Crystal record: Ba3Ta4O12 (Im-3m)

The starting structure is a calculated one from the Alexandria database (agm005581656).

Method
The geometry is from r2SCAN (our DFT code, 500 eV cutoff) under symmetry constraints. Values from PBEsol (our DFT code), the machine-learned potential MACE-MPA-0 and the hybrid HSE06 (our DFT code) follow a separate relaxation.

Computing times, on virtual CPUs of a shared AMD EPYC server
Method | k-points | One run
r2SCAN (our DFT code) | 6×6×6 | 56 s on 1 CPU
r2SCAN (VASP) | 6×6×6 | not given
PBEsol (our DFT code) | 6×6×6 | 45 s on 1 CPU
rMS-RPBEl (VASP) | 6×6×6 | not given
r2SCAN (our DFT code, second run) | 6×6×6 | 26 s on 1 CPU
HSE06 (our DFT code) | 6×6×6 | 53 s on 12 CPUs
MACE-MPA-0 | n/a | under 1 s on 1 CPU
One run is the wall time to compute the 19-atom cell from scratch, at fixed geometry with those k-points, plus any analysis of its bands, orbitals and charges, which differs between methods.

HSE06 tends to make a metal's bands too wide and its moments too large, so a GGA is often nearer to measurement. The density of states is a broadened average over interpolated bands, and can be 20% or more from the value at the Fermi level itself.

Properties
Property | Method and value
Formation energy (eV/atom) | r2SCAN gives −3.205, PBEsol gives −3.041, MACE-MPA-0 gives −3.086, HSE06 gives −3.011
Bulk modulus (GPa) | PBEsol gives 203, MACE-MPA-0 gives 174, HSE06 gives 207
Density of states within 0.4 eV of E_F (states/eV per atom) | r2SCAN gives 0.18, PBEsol gives 0.17, HSE06 gives 0.15
Shear modulus (GPa) | PBEsol gives 118, MACE-MPA-0 gives 96, HSE06 gives 122

Stability
At 0 K, PBEsol finds no imaginary vibration at the zone centre.

Structure
The crystal is cubic (Im-3m). Its primitive cell in fractional coordinates:
a, b, c = 7.006, 7.006, 7.006 Å; α, β, γ = 109.47°, 109.47°, 109.47°
O 0.5076 0.2538 0.2538
O 0.4924 0.7462 0.7462
O 0.2538 0 0.7462
O 0.7462 0 0.2538
O 0 0.2538 0.7462
O 0 0.7462 0.2538
O 0.2538 0.5076 0.2538
O 0.7462 0.4924 0.7462
O 0.7462 0.2538 0
O 0.2538 0.7462 0
O 0.2538 0.2538 0.5076
O 0.7462 0.7462 0.4924
Ba 0 0.5 0.5
Ba 0.5 0 0.5
Ba 0.5 0.5 0
Ta 0.5 0.5 0.5
Ta 0.5 0 0
Ta 0 0 0.5
Ta 0 0.5 0